Computed properties of WMoN2 (I4mm)

The starting structure is that of MoN (C2/m), with half of the Mo replaced by W in one ordered arrangement.

GPAW relaxed the cell in PBE, with GPAW's PBE PAW data sets, plane waves to 850 eV, Gaussian smearing of 0.1 eV. A copy was also relaxed with the machine-learned potential PET-OMat-S.

Computing times, on virtual CPUs of a shared server
Method | k-points | One run
PBE (GPAW) | 13×13×13 | 5 min on 6 CPUs
PET-OMat-S | n/a | under 1 s on 1 CPU
One run is the wall time to compute the 4-atom cell from scratch, at fixed geometry with those k-points, plus any analysis of its bands, orbitals and charges, which differs between methods.

The density of states is a broadened average over interpolated bands, and can be 20% or more from the value at the Fermi level itself. The Fermi velocity is from interpolated bands, which at times puts it 10 to 20% too low.

data_WMoN2
_symmetry_space_group_name_H-M 'I4mm'
_symmetry_Int_Tables_number 107
_cell_length_a 2.835
_cell_length_b 2.835
_cell_length_c 12.024
_cell_angle_alpha 90
_cell_angle_beta 90
_cell_angle_gamma 90
loop_
_atom_site_label
_atom_site_fract_x
_atom_site_fract_y
_atom_site_fract_z
N1 0 0 0.3516
N2 0 0 0.6498
Mo1 0 0 0.1015
W1 0 0 0.897

Property | PBE | PET-OMat-S
Formation energy (eV/atom) | −0.114 | −0.231
Volume per atom (Å³) | 12.08 | 11.73
Bulk modulus (GPa) | n/a | 227
Density of states at E_F (states/eV per atom) | 0.48 | n/a
Mean Fermi velocity (10⁵ m/s) | 3.6 | n/a

It has no band gap in PBE, and the states at the Fermi level are mainly Mo d and W d.

At 0 K, PET-OMat-S finds no imaginary vibration in a supercell of 16 atoms.